Relaxed structures: Cd2Si2P3As

In Cd2Si2P3As, a fraction x of the Si atoms was replaced by Ge. Every composition used one cell of 8 atoms with 2 of these sites, and the atoms and the lattice relaxed.

Cd2Si2P3As (C2), relaxed in PBEsol (VASP):
{"group": "C2", "cell": {"a": 12.015, "b": 5.688, "c": 5.729, "beta": 117.92}, "sites": [["As", "2a", 0, 0.7053, 0], ["Cd", "4c", 0.1291, 0, 0.8703], ["P", "2b", 0, 0.2833, 0.5], ["P", "4c", 0.2494, 0.2388, 0.2938], ["Si", "4c", 0.1272, 0.4867, 0.3824]]}

Cd2SiGeP3As (P1), relaxed in HSE06 (VASP):
8
Lattice="6.0894 -2.8789 0.0198 6.091 2.8824 0.0236 -2.733 0.0026 5.1169" pbc="T T T"
Cd 10.264 0 0.702
P 2.271 1.347 1.519
Ge 6.59 -0.068 1.979
P 4.679 -1.259 2.596
Si 2.852 -0.075 3.175
P 7.232 1.418 3.673
Cd -0.81 0.001 4.467
As 3.346 1.195 5.09

Cd2SiGeP3As (P1), relaxed in PBEsol (VASP):
8
Lattice="6.0904 -2.8593 0.0402 6.0919 2.8625 0.0445 -2.716 0.0031 5.0832" pbc="T T T"
Cd 10.257 0.002 0.738
P 2.286 1.336 1.5
Ge 6.596 -0.069 1.99
P 4.688 -1.274 2.6
Si 2.864 -0.077 3.17
P 7.237 1.404 3.7
Cd -0.784 0.003 4.439
As 3.363 1.217 5.077

Cd2Ge2P3As (C2), relaxed in HSE06 (VASP):
{"group": "C2", "cell": {"a": 12.361, "b": 5.795, "c": 5.835, "beta": 117.68}, "sites": [["As", "2a", 0, 0.7131, 0], ["Cd", "4c", 0.1289, 0.9994, 0.8709], ["Ge", "4c", 0.1267, 0.4871, 0.3816], ["P", "2b", 0, 0.2745, 0.5], ["P", "4c", 0.2496, 0.2395, 0.2857]]}

Cd2Ge2P3As (C2), relaxed in PBEsol (VASP):
{"group": "C2", "cell": {"a": 12.355, "b": 5.753, "c": 5.796, "beta": 117.5}, "sites": [["As", "2a", 0, 0.7186, 0], ["Cd", "4c", 0.1297, 0.9998, 0.8701], ["Ge", "4c", 0.1265, 0.4868, 0.3812], ["P", "2b", 0, 0.2703, 0.5], ["P", "4c", 0.2494, 0.2388, 0.2817]]}
